Relaxed structures: InGa3As2Sb2

One point defect at a time was put into strained InGa3As2Sb2: Ga vacancy (site 2 of 3); As vacancy (next to 4 Ga); Sb-on-As antisite (next to 3 Ga and 1 In). The perfect cell has 32 atoms. Its lattice was held, and the atoms relaxed.

InGa3As2Sb2 (P3m1), under +1.6% of biaxial strain in the (0001) plane, relaxed in PBE:
{"group": "P3m1", "cell": {"a": 4.36, "c": 14.15}, "sites": [["As", "1a", 0, 0, 0.0512], ["As", "1a", 0, 0, 0.5661], ["Ga", "1a", 0, 0, 0.744], ["Ga", "1c", "2/3", "1/3", 0.0006], ["Ga", "1c", "2/3", "1/3", 0.516], ["In", "1a", 0, 0, 0.2399], ["Sb", "1c", "2/3", "1/3", 0.3249], ["Sb", "1c", "2/3", "1/3", 0.8092]]}

A neutral Ga vacancy (site 2 of 3) in InGa3As2Sb2 (P3m1), under +1.6% of biaxial strain in the (0001) plane, 32-atom cell, spin-polarized, relaxed in PBE:
{"group": "P3m1", "cell": {"a": 8.719, "c": 14.15}, "sites": [["As", "1a", 0, 0, 0.4105], ["As", "1a", 0, 0, 0.9509], ["As", "3d", 0.5002, 0.0004, 0.9522], ["As", "3d", 0.5007, 0.0015, 0.432], ["Ga", "1b", "1/3", "2/3", 0.0021], ["Ga", "1b", "1/3", "2/3", 0.4783], ["Ga", "3d", 0.3203, 0.1601, 0.4782], ["Ga", "3d", 0.3326, 0.1663, 0.006], ["Ga", "3d", 0.503, 0.006, 0.2538], ["In", "1a", 0, 0, 0.7636], ["In", "3d", 0.5003, 0.0005, 0.7639], ["Sb", "1b", "1/3", "2/3", 0.193], ["Sb", "1b", "1/3", "2/3", 0.6724], ["Sb", "3d", 0.3047, 0.1524, 0.1967], ["Sb", "3d", 0.3329, 0.1664, 0.6723]]}

A neutral As vacancy (next to 4 Ga) in InGa3As2Sb2 (P3m1), under +1.6% of biaxial strain in the (0001) plane, 32-atom cell, spin-polarized, relaxed in PBE:
31
Lattice="-4.3596 7.5511 0 -4.3596 -7.5511 0 0 0 14.1504" pbc="T T T"
Ga -4.383 -2.506 0.006
Ga -2.21 1.274 0.02
Ga -6.611 1.267 0.056
Ga -4.404 5.088 0.056
Sb -4.39 -2.502 2.709
Sb -2.256 1.3 2.732
Sb -6.763 1.213 2.811
Sb -4.434 5.247 2.811
Ga -6.525 3.765 3.542
Ga -4.476 0.043 3.554
Ga -2.277 3.852 3.554
Ga -0.235 0.133 4.223
As -6.487 -3.818 6.069
As -2.19 -3.772 6.083
As -4.299 -0.027 6.069
Ga -1.951 1.124 6.453
Ga -4.399 -2.497 6.902
Ga -6.149 1.43 6.922
Ga -4.315 4.607 6.922
Sb -2.183 1.259 9.319
Sb -4.378 -2.508 9.61
Sb -6.522 1.234 9.567
Sb -4.331 5.029 9.567
In -0.093 0.052 10.714
In -4.281 0.044 10.77
In -2.18 3.682 10.77
In -6.531 3.769 10.767
As -0.045 0.024 13.397
As -2.203 -3.764 13.459
As -4.394 0.023 13.458
As -2.219 3.79 13.458

A neutral Sb-on-As antisite (next to 3 Ga and 1 In) in InGa3As2Sb2 (P3m1), under +1.6% of biaxial strain in the (0001) plane, 32-atom cell, relaxed in PBE:
{"group": "P3m1", "cell": {"a": 8.719, "c": 14.15}, "sites": [["As", "1a", 0, 0, 0.4334], ["As", "3d", 0.0011, 0.5006, 0.4341], ["As", "3d", 0.5008, 0.0016, 0.9496], ["Ga", "1a", 0, 0, 0.2551], ["Ga", "1b", "1/3", "2/3", 0.0002], ["Ga", "1b", "1/3", "2/3", 0.4855], ["Ga", "3d", 0.0008, 0.5004, 0.2572], ["Ga", "3d", 0.3346, 0.1673, 0.4826], ["Ga", "3d", 0.3459, 0.173, 0.0019], ["In", "1a", 0, 0, 0.7484], ["In", "3d", 0.5003, 0.0006, 0.7609], ["Sb", "1a", 0, 0, 0.9469], ["Sb", "1b", "1/3", "2/3", 0.1912], ["Sb", "1b", "1/3", "2/3", 0.6769], ["Sb", "3d", 0.3355, 0.1677, 0.1923], ["Sb", "3d", 0.3382, 0.1691, 0.6728]]}
